Relaxed structures: BiSbS2I2

In BiSbS2I2, one Bi atom in 4 was replaced by Ge, Sn or Pb. All runs used one cell of 24 atoms, in which the atoms and the lattice relaxed.

Ge substituting for Bi in BiSbS2I2 (Pmc21), 1 in 4, relaxed in PBE+D3(BJ) (VASP):
24
Lattice="-8.0985 0 0 4.0493 0.0906 8.4457 0 10.1681 0.111" pbc="T T T"
I -6.096 0.843 0.162
I -2.002 0.843 0.162
Sb -6.09 6.387 1.083
Sb -2.008 6.387 1.083
S -4.049 8.095 1.415
S 0 8.095 1.393
S -6.236 3.049 2.965
S -1.863 3.049 2.965
Bi -4.049 1.286 3.077
Ge 0 1.526 3.484
I -4.049 5.824 4.127
I 0 5.918 4.238
I -1.975 9.391 4.335
I 1.975 9.391 4.335
Sb -2.028 3.814 5.367
Sb 2.028 3.814 5.367
S -4.049 2.08 5.587
S 0 2.097 5.737
S -2.014 7.199 7.126
S 2.014 7.199 7.126
Bi -4.049 9.019 7.346
Bi 0 9.077 7.393
I -4.049 4.379 8.357
I 0 4.343 8.455

Sn substituting for Bi in BiSbS2I2 (Pmc21), 1 in 4, spin-polarized, relaxed in PBE+D3(BJ) (VASP):
24
Lattice="-8.1505 0 0 4.0753 0.0905 8.4508 0 10.1828 0.1106" pbc="T T T"
I -6.128 0.862 0.158
I -2.022 0.862 0.158
Sb -6.116 6.395 1.114
Sb -2.034 6.395 1.114
S -4.075 8.11 1.429
S 0 8.098 1.422
S -6.15 3.125 2.937
S -2 3.125 2.937
Bi -4.075 1.329 3.077
Sn 0 1.383 3.259
I -4.075 5.887 4.198
I 0 5.886 4.237
I -2.012 9.361 4.353
I 2.012 9.361 4.353
Sb -2.034 3.798 5.367
Sb 2.034 3.798 5.367
S -4.075 2.067 5.6
S 0 2.103 5.703
S -2.03 7.217 7.159
S 2.03 7.217 7.159
Bi -4.075 9.026 7.395
Bi 0 9.062 7.409
I -4.075 4.41 8.399
I 0 4.402 8.433

Pb substituting for Bi in BiSbS2I2 (Pmc21), 1 in 4, relaxed in PBE+D3(BJ) (VASP):
24
Lattice="-8.126 0 0 4.063 -0.0031 8.5406 0 10.1393 -0.0038" pbc="T T T"
I -6.072 0.9 0.044
I -2.054 0.9 0.044
Sb -6.083 6.39 1.133
Sb -2.043 6.39 1.133
S -4.063 8.133 1.389
S 0 8.118 1.389
Pb 0 1.15 2.877
S -6.024 3.113 2.884
S -2.102 3.113 2.884
Bi -4.063 1.291 3.08
I 0 5.857 4.254
I -4.063 5.951 4.304
I -2.031 9.26 4.467
I 2.031 9.26 4.467
Sb -2 3.683 5.289
Sb 2 3.683 5.289
S -4.063 1.994 5.626
S 0 2.034 5.597
S -2.032 7.033 7.248
S 2.032 7.033 7.248
Bi -4.063 8.852 7.393
Bi 0 8.864 7.388
I -4.063 4.301 8.52
I 0 4.331 8.495
